Crystal record: Sb8Se5STe6 (P1)

This crystal was modelled from Sb4S3Te3 (Cm; itself made from Bi2Te3 by substitution) by replacing 83.3% of the S by Se in an ordered pattern.

PBE+D3(BJ): plane-wave DFT, gave the structure
PET-OMAD-S+D3(BJ): machine-learned potential, relaxed for itself

Computing times, on virtual CPUs of a shared Intel Xeon (Granite Rapids) server
Method | k-points | One run
PBE+D3(BJ) | 3×3×2 | 6.7 min on 2 CPUs
r2SCAN+D3(BJ) | 3×3×2 | 2.3 min on 2 CPUs
PET-OMAD-S+D3(BJ) | n/a | under 1 s on 1 CPU
One run is the wall time to compute the 20-atom cell from scratch, at fixed geometry with those k-points, plus any analysis of its bands, orbitals and charges, which differs between methods.

Spin-orbit coupling is left out of the properties listed below, though the crystal holds Te. The formation energy's elemental references include the S8 molecule.

Method | Band gap (eV) | Formation energy (eV/atom) | Volume per atom (Å³) | Bulk modulus (GPa)
PBE+D3(BJ) | 0.16 | −0.174 | 28.88 | n/a
PET-OMAD-S+D3(BJ) | n/a | −0.169 | 26.98 | 48

The PBE+D3(BJ) gap is so narrow that the bands may be crossed or inverted.

At 0 K, PET-OMAD-S+D3(BJ) finds no imaginary vibration in a supercell of 80 atoms.

The crystal is triclinic (P1). Its primitive cell in extended XYZ format, in Å:
20
Lattice="-0.8347 -4.1404 7.1026 0.8315 -4.1278 -7.0956 9.8421 2.0707 -0.0223" pbc="T T T"
Se 4.048 -4.12 -4.32
Se 3.221 -4.146 2.782
Se 6.166 -0.001 0.77
Se 6.166 -4.127 0.772
Se 5.723 -2.06 4.267
S 6.739 -2.065 -2.767
Sb 8.4 -2.061 -4.966
Sb 7.521 -2.062 2.11
Sb 1.809 -6.217 1.456
Sb 1.819 -2.061 1.44
Sb 7.887 -4.091 -1.468
Sb 7.893 -0.034 -1.463
Sb 2.285 -4.13 -2.168
Sb 1.494 -4.142 4.928
Te 9.807 -2.06 -0.033
Te 9.778 -6.201 -0.029
Te 3.887 -2.067 -0.753
Te 3.873 -6.197 -0.73
Te 10.196 -4.132 -3.561
Te 9.357 -4.126 3.544